Crystal record: In2As2TeSSe4 (P3m1)

In2As2TeSSe4 was built from InSbSSe2 (Cm; itself made from In2Se3 by substitution) by replacing Sb by As, then making a 1 + 1 superlattice of S and Te (0001) planes (on the ordered crystal's own axes).

How was it computed?
VASP relaxed the cell in r2SCAN+rVV10, with PBE PAW potentials (S, As, Se, In_d, Te), a 450 eV cutoff, Gaussian smearing of 0.02 eV. That geometry also served for the hybrid HSE06 (VASP). A copy was also relaxed with rev-vdW-DF2 (VASP).

Computing times, on virtual CPUs of a shared Intel Xeon server
Method | k-points | One run
r2SCAN+rVV10 (VASP) | 8×8×2 | 4.4 min on 2 CPUs
rev-vdW-DF2 (VASP) | 8×8×2 | 1.8 min on 2 CPUs
MVS (VASP) | 8×8×2 | 9.3 min on 1 CPU
M08-HX (VASP) | 4×4×1 | 9.7 min on 2 CPUs
HSE06 (VASP) | 4×4×1 | 6.4 min on 2 CPUs
One run is the wall time to compute the 10-atom cell from scratch, at fixed geometry with those k-points, plus any analysis of its bands, orbitals and charges, which differs between methods.

A machine-learned potential finds that this structure, once disturbed, distorts and gains at least 6 meV per atom. Spin-orbit coupling is left out of the properties listed below, though the crystal holds Te. The formation energy's elemental references include the S8 molecule.

What does the calculation predict?
Property | r2SCAN+rVV10 | HSE06 | rev-vdW-DF2
Band gap (eV) | 0.43 | 0.62 | 0.22
Formation energy (eV/atom) | −0.331 | n/a | −0.268
Volume per atom (Å³) | 24.91 | n/a | 25.08
Harmonic-mean hole mass (m_e) | 0.78 | n/a | n/a

In r2SCAN+rVV10 the gap is indirect; the valence edge is mainly Se p and Te p. M08-HX typically makes a semiconductor's gap 2.1 eV too wide. The hybrid M08-HX in the program VASP disagrees on the band gap, giving 2.69 eV. mBJ in the program VASP has no result, as it failed a test of convergence.

Where are the atoms?
The crystal is trigonal (P3m1). Its primitive cell in extended XYZ format, in Å:
10
Lattice="3.9047 0 0 -1.9524 3.3816 0 0 0 18.8643" pbc="T T T"
Te 0 0 0.078
S 0 0 9.446
Se 0 2.254 3.357
Se 0 2.254 12.441
Se 1.952 1.127 6.384
Se 1.952 1.127 15.491
In 0 2.254 7.759
In 0 2.254 16.875
As 1.952 1.127 1.988
As 1.952 1.127 11.07